Cubic LiRuPdIn from first principles

LiRuPdIn was modelled from MgRhPdIn (F-43m) by replacing Rh by Ru, then replacing Mg by Li.

Structure relaxed by r2SCAN in our DFT code. Relaxed separately: the hybrid HSE06 (our DFT code), PBEsol (our DFT code) and the hybrid HISS+SOC (our DFT code).

Computing times, on virtual CPUs of a shared AMD EPYC server
Method | k-points | One run
r2SCAN (our DFT code) | 11×11×11 | 31 s on 1 CPU
PBEsol (our DFT code) | 11×11×11 | 22 s on 1 CPU
MS2 (VASP) | 11×11×11 | not given
TASK (VASP) | 11×11×11 | not given
HSE06 (our DFT code) | 9×9×9 | 46 s on 4 CPUs
HISS+SOC (our DFT code) | 9×9×9 | 1.8 min on 12 CPUs
RPA@r2SCAN (VASP) | n/a | not given
PBEsol+DMFT (w2dynamics) | 16×16×16 | not given
One run is the wall time to compute the 4-atom cell from scratch, at fixed geometry with those k-points, plus any analysis of its bands, orbitals and charges, which differs between methods. The RPA's time for a cell covers about twenty starts of its program, on the primitive cell and several k-meshes, which count as one run. DMFT's k-points and times are for primitive cells, which can have fewer atoms, and one run covers its bands and all the iterations of its loop.

The Fermi velocity is from interpolated bands, which at times puts it 10 to 20% too low. HSE06 tends to make a metal's bands too wide and its moments too large, so a GGA is often nearer to measurement. HISS+SOC tends to make a metal's bands too wide and its moments too large, so a GGA is often nearer to measurement. HISS is a doubly range-separated hybrid on PBE, with exact exchange only at middle range. The density of states is a broadened average over interpolated bands, and can be 20% or more from the value at the Fermi level itself.

Cubic, F-43m (No. 216), with a = 6.231 Å
Li 4a (0, 0, 0)
Ru 4c (1/4, 1/4, 1/4)
Pd 4d (1/4, 1/4, 3/4)
In 4b (0, 0, 1/2)

At 0 K, r2SCAN finds no imaginary vibration at the zone centre. The RPA's numerical error is about 5 meV per atom in a crystal with a clear gap and 15 in one without, or at times three times that, so it doesn't resolve smaller differences. In RPA@r2SCAN (VASP), at the r2SCAN geometry, this crystal's formation energy from the elements is −0.139 eV/atom.

Property | r2SCAN | HSE06 | PBEsol | HISS+SOC
Formation energy (eV/atom) | −0.135 | −0.195 | −0.086 | n/a
Volume per atom (Å³) | 15.12 | 15.04 | 14.86 | 14.96
Bulk modulus (GPa) | n/a | 130 | 136 | n/a
Density of states at E_F (states/eV per atom) | 0.74 | 0.57 | 0.80 | 0.52
Shear modulus (GPa) | n/a | 47 | 48 | n/a
Debye temperature from elasticity (K) | n/a | 308 | 309 | n/a
Highest phonon at Γ (cm⁻¹) | 367 | 375 | 379 | 385
Mean Fermi velocity (10⁵ m/s) | 4.5 | 6.3 | 4.0 | 6.9

It has no band gap in r2SCAN, and the states at the Fermi level are mainly Ru d. It has none in HSE06 or HISS+SOC either. Dynamical mean-field theory (PBEsol+DMFT in w2dynamics; U = 5.1 eV and J = 0.7 eV on Pd d; U = 4.7 eV and J = 0.62 eV on Ru d) describes the paramagnet at 600 K. Such results depend on U and J. The paramagnet is a Fermi liquid. It has a mass enhancement of 1.4 and no large unscreened d moment.